Relaxed structures: NbSiC2

One point defect at a time was put into NbSiC2: C vacancy (next to 1 Nb and 3 Si); Si-on-C antisite (next to 3 Nb and 1 Si). The perfect cell has 28 atoms. Its lattice was held, and the atoms relaxed.

A neutral C vacancy (next to 1 Nb and 3 Si) in NbSiC2 (R3m), 28-atom cell, relaxed in r2SCAN (VASP):
{"group": "R3", "cell": {"a": 8.469, "c": 16.624}, "sites": [["C", "3a", 0, 0, 0.0765], ["C", "9b", 0.0358, 0.2279, 0.2294], ["C", "9b", 0.0456, 0.2311, 0.7438], ["C", "9b", 0.1445, 0.7066, 0.5626], ["C", "9b", 0.1453, 0.7135, 0.0869], ["Nb", "3a", 0, 0, 0.6722], ["Nb", "9b", 0.0498, 0.239, 0.3621], ["Nb", "9b", 0.1359, 0.7134, 0.6934], ["Si", "3a", 0, 0, 0.1944], ["Si", "9b", 0.0435, 0.234, 0.8607], ["Si", "9b", 0.1368, 0.7195, 0.2091]]}

A neutral C vacancy (next to 1 Nb and 3 Si) in NbSiC2 (R3m), 28-atom cell, relaxed in PBEsol (VASP):
{"group": "R3", "cell": {"a": 8.427, "c": 16.587}, "sites": [["C", "3a", 0, 0, 0.3517], ["C", "9b", 0.0405, 0.8109, 0.5323], ["C", "9b", 0.046, 0.8117, 0.0081], ["C", "9b", 0.1409, 0.4374, 0.8654], ["C", "9b", 0.149, 0.4366, 0.3518], ["Nb", "3a", 0, 0, 0.755], ["Nb", "9b", 0.046, 0.8028, 0.4022], ["Nb", "9b", 0.1437, 0.4289, 0.7338], ["Si", "3a", 0, 0, 0.2338], ["Si", "9b", 0.0518, 0.8053, 0.8869], ["Si", "9b", 0.1425, 0.4325, 0.2343]]}

A neutral Si-on-C antisite (next to 3 Nb and 1 Si) in NbSiC2 (R3m), 28-atom cell, relaxed in r2SCAN (VASP):
{"group": "R3", "cell": {"a": 8.469, "c": 16.624}, "sites": [["C", "3a", 0, 0, 0.8476], ["C", "9b", 0.0464, 0.2473, 0.5179], ["C", "9b", 0.0499, 0.2402, 0.0311], ["C", "9b", 0.1433, 0.7138, 0.8425], ["C", "9b", 0.1457, 0.7223, 0.3679], ["Nb", "3a", 0, 0, 0.9781], ["Nb", "9b", 0.052, 0.2351, 0.6481], ["Nb", "9b", 0.127, 0.7178, 0.9703], ["Si", "3a", 0, 0, 0.3836], ["Si", "3a", 0, 0, 0.5257], ["Si", "9b", 0.0472, 0.2368, 0.1451], ["Si", "9b", 0.1447, 0.7157, 0.4821]]}

A neutral Si-on-C antisite (next to 3 Nb and 1 Si) in NbSiC2 (R3m), 28-atom cell, relaxed in PBEsol (VASP):
{"group": "R3", "cell": {"a": 8.427, "c": 16.587}, "sites": [["C", "3a", 0, 0, 0.2951], ["C", "9b", 0.0477, 0.8107, 0.9672], ["C", "9b", 0.058, 0.8128, 0.4419], ["C", "9b", 0.1336, 0.4209, 0.2921], ["C", "9b", 0.1441, 0.4249, 0.7793], ["Nb", "3a", 0, 0, 0.1656], ["Nb", "9b", 0.0494, 0.7964, 0.84], ["Nb", "9b", 0.1505, 0.4299, 0.1617], ["Si", "3a", 0, 0, 0.6125], ["Si", "3a", 0, 0, 0.754], ["Si", "9b", 0.0489, 0.811, 0.3273], ["Si", "9b", 0.1439, 0.4293, 0.6649]]}
